Relaxed structures: In6TeO12

The amount of S in In6TeO12 was varied, by putting it in place of one O atom (2-fold site) in cells of 38 and 19 atoms. In each cell the atoms and the lattice relaxed.

In6TeO12 (R-3), relaxed in r2SCAN (VASP):
{"group": "R-3", "cell": {"a": 9.489, "c": 9.033}, "sites": [["In", "18f", 0.0365, 0.7855, 0.6451], ["O", "18f", 0.0222, 0.8013, 0.3964], ["O", "18f", 0.0282, 0.8443, 0.8846], ["Te", "3a", 0, 0, 0]]}

S substituting for O (2-fold site) in In6TeO12 (R-3), 4.17% S, relaxed in r2SCAN (VASP):
38
Lattice="4.8224 -2.788 6.0312 -4.7927 -2.6166 6.0856 0.1337 -5.5828 -6.1394" pbc="T T T"
O 2.17 -5.357 -0.716
O -0.682 -7.252 -0.616
O -1.112 -3.794 -0.577
In 1.527 -7.331 -0.35
In 0.952 -3.5 -0.301
In -2.102 -5.753 -0.197
Te 4.921 -8.353 -0.09
O 4.02 -6.975 0.938
O -3.07 -8.092 1.018
O -0.757 -1.391 1.117
O 0.773 -4.176 1.802
O 1.344 -6.897 1.888
O -1.361 -6.132 1.863
O 3.975 -4.591 2.384
O -1.031 -9.35 2.457
In 0.993 -8.965 2.801
In 2.534 -3.104 2.81
Te 0.231 -5.687 2.852
In -3.531 -4.333 2.872
In -2.423 -7.854 3.143
In 3.539 -6.507 3.151
In -0.912 -1.813 3.245
O -3.87 -6.342 3.542
O 1.157 -1.646 3.55
O 2.917 -8.42 3.581
O -0.289 -7.152 4.022
O 1.756 -5.26 3.989
S -1.218 -4.225 4.032
O 0.894 -9.563 4.941
O -3.999 -3.982 5.05
O 3.157 -2.921 4.993
In -0.748 -7.454 6.229
In 2.269 -5.163 6.228
In -1.345 -3.547 6.466
O 0.851 -3.635 6.589
O 1.302 -7.155 6.666
O -1.968 -5.578 6.651
O 1.942 -5.177 8.482

S substituting for O (2-fold site) in In6TeO12 (R-3), 4.17% S, relaxed in PBEsol (VASP):
38
Lattice="4.8227 -2.7781 6.0382 -4.7905 -2.6129 6.0881 0.1273 -5.5777 -6.1481" pbc="T T T"
O 2.162 -5.342 -0.717
O -0.684 -7.247 -0.621
O -1.118 -3.791 -0.592
In 1.525 -7.319 -0.353
In 0.948 -3.487 -0.307
In -2.109 -5.749 -0.207
Te 4.918 -8.339 -0.091
O 3.994 -6.957 0.94
O -3.058 -8.064 1.02
O -0.739 -1.418 1.121
O 0.755 -4.134 1.802
O 1.351 -6.885 1.883
O -1.39 -6.115 1.861
O 3.979 -4.584 2.38
O -1.038 -9.347 2.46
In 0.991 -8.951 2.791
In 2.527 -3.106 2.812
Te 0.221 -5.668 2.852
In -3.522 -4.338 2.852
In -2.419 -7.841 3.15
In 3.532 -6.494 3.157
In -0.906 -1.823 3.253
O -3.876 -6.335 3.543
O 2.913 -8.413 3.582
O 1.163 -1.637 3.562
O -0.298 -7.156 4.022
O 1.766 -5.23 3.989
S -1.24 -4.222 4.053
O 0.885 -9.525 4.937
O -3.97 -3.977 5.041
O 3.141 -2.94 5.003
In -0.75 -7.443 6.231
In 2.276 -5.143 6.23
In -1.346 -3.539 6.48
O 0.849 -3.622 6.606
O 1.302 -7.132 6.661
O -1.967 -5.573 6.657
O 1.955 -5.168 8.482

S substituting for O (2-fold site) in In6TeO12 (R-3), 8.33% S, relaxed in r2SCAN (VASP):
19
Lattice="4.7078 2.6922 3.0645 -4.9882 3.0242 3.2031 0.1479 -5.5181 2.9537" pbc="T T T"
In 2.2 0.379 3.232
In -0.894 -1.684 3.268
In -1.49 2.074 3.548
O 1.219 -1.634 3.628
O 0.725 1.918 3.626
O -2.093 0.059 3.752
S -1.091 -4.119 4.02
O 4.14 1.134 4.159
O -3.347 3.114 4.229
O 3.302 -3.327 4.906
O -4.055 -1.231 5
O 0.741 4.207 5.168
O 1.88 0.363 5.479
O -0.871 -1.558 5.572
O -1.332 1.887 5.705
In 1.303 -1.642 5.86
In 0.742 2.125 5.949
In -2.362 -0.084 6.008
Te -0.19 5.521 6.149

S substituting for O (2-fold site) in In6TeO12 (R-3), 8.33% S, relaxed in PBEsol (VASP):
19
Lattice="4.7098 2.6941 3.0716 -4.9779 3.0126 3.2033 0.1426 -5.5083 2.957" pbc="T T T"
In 2.205 0.38 3.242
In -0.892 -1.692 3.271
O 1.219 -1.628 3.628
O 0.726 1.914 3.64
In -1.484 2.069 3.56
O -2.088 0.051 3.754
S -1.111 -4.114 4.042
O 4.146 1.118 4.167
O -3.323 3.127 4.234
O 3.269 -3.304 4.92
O -4.056 -1.204 5
O 0.764 4.203 5.163
O 1.89 0.36 5.483
O -0.861 -1.562 5.573
O -1.327 1.875 5.712
In 1.315 -1.652 5.852
In -2.359 -0.096 6.01
In 0.749 2.126 5.952
Te -0.18 5.521 6.157
